Relaxed structures: CrRh3

Films of CrRh3 with (11-20) faces were cut to different thicknesses. Each has the bulk's composition, and bare surfaces. The in-plane lattice was held at the bulk's, and all atoms relaxed.

CrRh3 (P-6m2), relaxed in r2SCAN:
{"group": "P-6m2", "cell": {"a": 2.668, "c": 8.54}, "sites": [["Cr", "1a", 0, 0, 0], ["Rh", "1b", 0, 0, 0.5], ["Rh", "2h", "1/3", "2/3", 0.2335]]}

CrRh3 (P-6m2), relaxed in PBEsol:
{"group": "P-6m2", "cell": {"a": 2.656, "c": 8.489}, "sites": [["Cr", "1a", 0, 0, 0], ["Rh", "1b", 0, 0, 0.5], ["Rh", "2h", "1/3", "2/3", 0.2346]]}

The (11-20) surface of CrRh3 (P-6m2), 4.0 Å film, relaxed in r2SCAN:
12
Lattice="8.5398 0 0 0 4.6214 0 0 0 15.6574" pbc="T T F"
Rh 2.039 0.878 6.559
Rh 6.5 0.878 6.559
Rh 4.27 2.229 6.598
Cr 0 2.046 6.72
Cr 0 0.089 7.829
Rh 1.958 3.213 7.829
Rh 6.582 3.213 7.829
Rh 4.27 4.531 7.829
Cr 0 2.046 8.937
Rh 2.039 0.878 9.098
Rh 6.5 0.878 9.098
Rh 4.27 2.229 9.06

The (11-20) surface of CrRh3 (P-6m2), 4.0 Å film, relaxed in PBEsol:
12
Lattice="8.4894 0 0 0 4.6008 0 0 0 15.6574" pbc="T T F"
Rh 2.027 0.873 6.561
Rh 6.462 0.873 6.561
Rh 4.245 2.218 6.597
Cr 0 2.051 6.713
Cr 0 0.071 7.829
Rh 1.96 3.192 7.829
Rh 6.529 3.192 7.829
Rh 4.245 4.52 7.829
Cr 0 2.051 8.944
Rh 2.027 0.873 9.096
Rh 6.462 0.873 9.096
Rh 4.245 2.218 9.061

The (11-20) surface of CrRh3 (P-6m2), 5.3 Å film, relaxed in r2SCAN:
16
Lattice="8.5398 0 0 0 4.6214 0 0 0 16.9861" pbc="T T F"
Rh 1.946 0.861 6.534
Rh 6.594 0.861 6.534
Rh 4.27 2.274 6.638
Cr 0 2.087 6.827
Rh 4.27 4.599 7.73
Rh 2.049 3.179 7.824
Rh 6.491 3.179 7.824
Cr 0 4.525 7.904
Cr 0 2.214 9.082
Rh 2.049 0.869 9.162
Rh 6.491 0.869 9.162
Rh 4.27 2.289 9.256
Cr 0 4.398 10.159
Rh 4.27 4.584 10.348
Rh 1.946 3.172 10.452
Rh 6.594 3.172 10.452

The (11-20) surface of CrRh3 (P-6m2), 5.3 Å film, relaxed in PBEsol:
16
Lattice="8.4894 0 0 0 4.6008 0 0 0 16.9861" pbc="T T F"
Rh 1.945 0.85 6.546
Rh 6.545 0.85 6.546
Rh 4.245 2.265 6.636
Cr 0 2.102 6.819
Rh 4.245 4.58 7.738
Rh 2.044 3.156 7.825
Rh 6.445 3.156 7.825
Cr 0 4.51 7.903
Cr 0 2.209 9.083
Rh 2.044 0.856 9.161
Rh 6.445 0.856 9.161
Rh 4.245 2.28 9.248
Cr 0 4.402 10.167
Rh 1.945 3.151 10.44
Rh 6.545 3.151 10.44
Rh 4.245 4.565 10.35

The (11-20) surface of CrRh3 (P-6m2), 6.6 Å film, spin-polarized, relaxed in r2SCAN (doubtful):
20
Lattice="8.5398 0 0 0 4.6214 0 0 0 18.3148" pbc="T T F"
Cr 0 2.382 6.138
Rh 2.047 0.773 6.529
Rh 6.492 0.773 6.529
Rh 4.27 2.24 6.585
Cr 0 0.027 7.699
Rh 1.991 3.099 7.745
Rh 6.549 3.099 7.745
Rh 4.27 4.557 7.774
Rh 2.022 0.769 9.157
Rh 6.518 0.769 9.157
Cr 0 2.33 9.157
Rh 4.27 2.287 9.157
Rh 4.27 4.557 10.541
Cr 0 0.027 10.616
Rh 1.991 3.099 10.57
Rh 6.549 3.099 10.57
Rh 4.27 2.24 11.729
Rh 2.047 0.773 11.786
Rh 6.492 0.773 11.786
Cr 0 2.382 12.176

The (11-20) surface of CrRh3 (P-6m2), 6.6 Å film, spin-polarized, relaxed in PBEsol:
20
Lattice="8.4894 0 0 0 4.6008 0 0 0 18.3148" pbc="T T F"
Rh 1.948 0.784 6.566
Rh 6.542 0.784 6.566
Rh 4.245 2.252 6.604
Cr 0 2.246 6.705
Rh 2.008 3.11 7.803
Rh 6.482 3.11 7.803
Rh 4.245 4.574 7.779
Cr 0 4.599 7.891
Rh 2.017 0.79 9.157
Rh 6.473 0.79 9.157
Cr 0 2.267 9.157
Rh 4.245 2.312 9.157
Cr 0 4.599 10.423
Rh 2.008 3.11 10.511
Rh 6.482 3.11 10.511
Rh 4.245 4.574 10.536
Cr 0 2.246 11.61
Rh 1.948 0.784 11.749
Rh 6.542 0.784 11.749
Rh 4.245 2.252 11.711

The (11-20) surface of CrRh3 (P-6m2), 8.0 Å film, relaxed in r2SCAN:
24
Lattice="8.5398 0 0 0 4.6214 0 0 0 19.6436" pbc="T T F"
Rh 2.01 0.839 6.56
Rh 6.53 0.839 6.56
Rh 4.27 2.28 6.584
Cr 0 2.045 6.757
Rh 1.978 3.156 7.796
Rh 6.562 3.156 7.796
Rh 4.27 4.56 7.822
Cr 0 0.043 7.868
Cr 0 2.281 9.149
Rh 4.27 2.311 9.123
Rh 2.013 0.799 9.16
Rh 6.527 0.799 9.16
Rh 4.27 0.001 10.52
Rh 2.013 3.11 10.483
Rh 6.527 3.11 10.483
Cr 0 4.591 10.495
Rh 1.978 0.845 11.847
Rh 6.562 0.845 11.847
Rh 4.27 2.249 11.822
Cr 0 2.353 11.775
Cr 0 4.356 12.886
Rh 2.01 3.149 13.084
Rh 6.53 3.149 13.084
Rh 4.27 4.59 13.059

The (11-20) surface of CrRh3 (P-6m2), 8.0 Å film, relaxed in PBEsol:
24
Lattice="8.4894 0 0 0 4.6008 0 0 0 19.6436" pbc="T T F"
Rh 2 0.831 6.573
Rh 6.49 0.831 6.573
Rh 4.245 2.267 6.598
Cr 0 2.071 6.748
Rh 1.978 3.135 7.806
Rh 6.511 3.135 7.806
Rh 4.245 4.543 7.828
Cr 0 0.041 7.873
Cr 0 2.267 9.148
Rh 4.245 2.3 9.136
Rh 2.005 0.792 9.165
Rh 6.485 0.792 9.165
Rh 2.005 3.093 10.479
Rh 6.485 3.093 10.479
Cr 0 4.567 10.495
Rh 4.245 4.6 10.508
Rh 1.978 0.834 11.838
Rh 6.511 0.834 11.838
Rh 4.245 2.243 11.815
Cr 0 2.341 11.771
Cr 0 4.371 12.895
Rh 4.245 4.567 13.045
Rh 2 3.132 13.07
Rh 6.49 3.132 13.07
